Ba4Zr3Se10 (I4/mmm)

Ba4Zr3Se10 was derived from Ba4Zr3S10 (I4/mmm) by replacing S by Se.

Our DFT code relaxed the cell in r2SCAN, with our DFT code's soft PAW datasets, plane waves to 500 eV, Gaussian smearing of 0.1 eV. That geometry also served for G0W0@HSE06 (VASP). A copy was also relaxed with PBEsol (our DFT code).

Computing times, on virtual CPUs of a shared AMD EPYC server
Method | k-points | One run
r2SCAN (our DFT code) | 6×6×6 | 3 min on 2 CPUs
PBEsol (our DFT code) | 6×6×6 | 87 s on 2 CPUs
HSE06 (our DFT code) | 3×3×3 | 78 s on 4 CPUs
PBE0+SOC (our DFT code) | 3×3×3 | 4.5 min on 16 CPUs
G0W0@HSE06 (VASP) | 2×2×2 | not given
evGW@r2SCAN (VASP) | 2×2×2 | not given
One run is the wall time to compute the 17-atom cell from scratch, at fixed geometry with those k-points, plus any analysis of its bands, orbitals and charges, which differs between methods.

A machine-learned potential finds that this structure, once disturbed, distorts and gains at least 14 meV per atom. The G0W0@HSE06 gap is rough, as its basis and k-mesh aren't fully converged.

data_Ba4Zr3Se10
_symmetry_space_group_name_H-M 'I4/mmm'
_symmetry_Int_Tables_number 139
_cell_length_a 5.244
_cell_length_b 5.244
_cell_length_c 37.241
_cell_angle_alpha 90
_cell_angle_beta 90
_cell_angle_gamma 90
loop_
_atom_site_label
_atom_site_fract_x
_atom_site_fract_y
_atom_site_fract_z
Se1 0 0.5 0
Se2 0 0 0.0708
Se3 0 0 0.2143
Se4 0 0.5 0.1394
Zr1 0 0 0
Zr2 0 0 0.1442
Ba1 0 0 0.301
Ba2 0 0 0.4331

Method | Band gap (eV) | Formation energy (eV/atom) | Volume per atom (Å³) | Harmonic-mean electron mass (m_e)
r2SCAN | 0.38 | −1.952 | 30.12 | 0.253
G0W0@HSE06 | 0.84 | n/a | n/a | n/a
PBEsol | 0.00 | −1.677 | 28.99 | n/a

In r2SCAN the gap is indirect; the valence edge is mainly Se p; the conduction edge is mainly Zr d. evGW@r2SCAN tends to overestimate gaps. The self-consistent evGW@r2SCAN in the program VASP gives a band gap of 0.85 eV. PBE0 typically makes a semiconductor's gap 0.5 eV too wide. The hybrid PBE0+SOC in our DFT code disagrees on the band gap, giving 1.27 eV.

At 0 K, the machine-learned potential MACE-MPA-0 finds a vibration that is very soft or unstable.